Orthorhombic CsPbF2I from first principles

CsPbF2I was derived from CsPbCl2I (Pm; itself made from CsPbI2Br by substitution) by replacing Cl by F.

Structure relaxed by PBE in the program VASP. Also run on that structure: the hybrid HSE06@PBE (GPAW). Relaxed separately: the machine-learned potential PET-MAD-S 1.6.

Computing times, on virtual CPUs of a shared server
Method | k-points | One run
PBE (VASP) | 6×2×5 | not given
HSE06@PBE (GPAW) | 4×1×3 | 82 s on 4 CPUs
PET-MAD-S 1.6 | n/a | under 1 s on 1 CPU
One run is the wall time to compute the 10-atom cell from scratch, at fixed geometry with those k-points, plus any analysis of its bands, orbitals and charges, which differs between methods.

The HSE06@PBE k-mesh misses a band edge, which was reached by a step of 0.16 eV along the PBE bands. Spin-orbit coupling is left out of the properties listed below, though the crystal holds I and Pb. The formation energy's elemental references include the I2 molecule.

data_CsPbF2I
_symmetry_space_group_name_H-M 'Pmmm'
_symmetry_Int_Tables_number 47
_cell_length_a 4.357
_cell_length_b 4.632
_cell_length_c 16.03
_cell_angle_alpha 90
_cell_angle_beta 90
_cell_angle_gamma 90
loop_
_atom_site_label
_atom_site_fract_x
_atom_site_fract_y
_atom_site_fract_z
F1 0.5 0.5 0.1416
F2 0 0 0.1202
I1 0 0 0.3571
Cs1 0.5 0.5 0.5
Cs2 0 0.5 0
Pb1 0.5 0 0.1913

Pb has 4 F at 2.45 to 2.46 and 2 I at 3.44 Å.

Property | Method and value
Band gap (eV) | PBE gives 2.94, HSE06@PBE gives 3.77
Formation energy (eV/atom) | PBE gives −2.052, PET-MAD-S 1.6 gives −2.254
Volume per atom (Å³) | PBE gives 32.35, PET-MAD-S 1.6 gives 31.31
Bulk modulus (GPa) | PET-MAD-S 1.6 gives 26
Harmonic-mean electron mass (m_e) | PBE gives 0.485

In PBE the gap is indirect.

At 0 K, PET-MAD-S 1.6 finds no imaginary vibration in a supercell of 80 atoms.